Tetragonal LaAgMo2O8 from first principles

The starting structure is a calculated one from the Alexandria database (agm003212037).

HSE06: hybrid DFT (our DFT code), gave the structure
PET-OMat-S: machine-learned potential, relaxed for itself
r2SCAN+rVV10: meta-GGA DFT (our DFT code), relaxed for itself
PBEsol: plane-wave DFT (our DFT code), relaxed for itself

Computing times, on virtual CPUs of a shared AMD EPYC server
Method | k-points | One run
HSE06 (our DFT code) | 6×6×6 | 51 s on 6 CPUs
PBEsol (our DFT code) | 6×6×6 | 35 s on 1 CPU
r2SCAN (our DFT code) | 6×6×6 | 58 s on 1 CPU
SCAN+rVV10 (VASP) | 6×6×6 | not given
r2SCAN+rVV10 (our DFT code) | 6×6×6 | 45 s on 1 CPU
DD-r2SCANH (VASP) | 3×3×3 | not given
PET-OMat-S | n/a | under 1 s on 1 CPU
One run is the wall time to compute the 12-atom cell from scratch, at fixed geometry with those k-points, plus any analysis of its bands, orbitals and charges, which differs between methods. One run of DD-r2SCANH (VASP) leaves out the run for its permittivity.

Formation energy (eV/atom): HSE06 gives −2.180, r2SCAN+rVV10 gives −2.383, PBEsol gives −2.180
Mean static permittivity: PBEsol gives 14.2
Bulk modulus (GPa): PET-OMat-S gives 70, PBEsol gives 81
Long-wavelength refractive index: PBEsol gives 2.25
Shear modulus (GPa): PET-OMat-S gives 22, PBEsol gives 24

The measured lattice constant a is 5.3568 Å (Taira et al., 2002), while HSE06 gives 5.391 Å. The measured lattice constant c is 11.7527 Å (Taira et al., 2002), while HSE06 gives 11.697 Å.

At 0 K, PBEsol finds no imaginary vibration at the zone centre.

data_LaAgMo2O8
_symmetry_space_group_name_H-M 'I-4'
_symmetry_Int_Tables_number 82
_cell_length_a 5.391
_cell_length_b 5.391
_cell_length_c 11.697
_cell_angle_alpha 90
_cell_angle_beta 90
_cell_angle_gamma 90
loop_
_atom_site_label
_atom_site_fract_x
_atom_site_fract_y
_atom_site_fract_z
O1 0.3681 0.2662 0.0859
O2 0.2358 0.3537 0.3296
Mo1 0 0 0.5
Mo2 0 0.5 0.25
Ag1 0 0 0
La1 0.5 0 0.25

La has 8 O at 2.50 to 2.56 Å; Ag has 8 O at 2.57 to 2.65 Å; Mo has 4 O at 1.76 Å.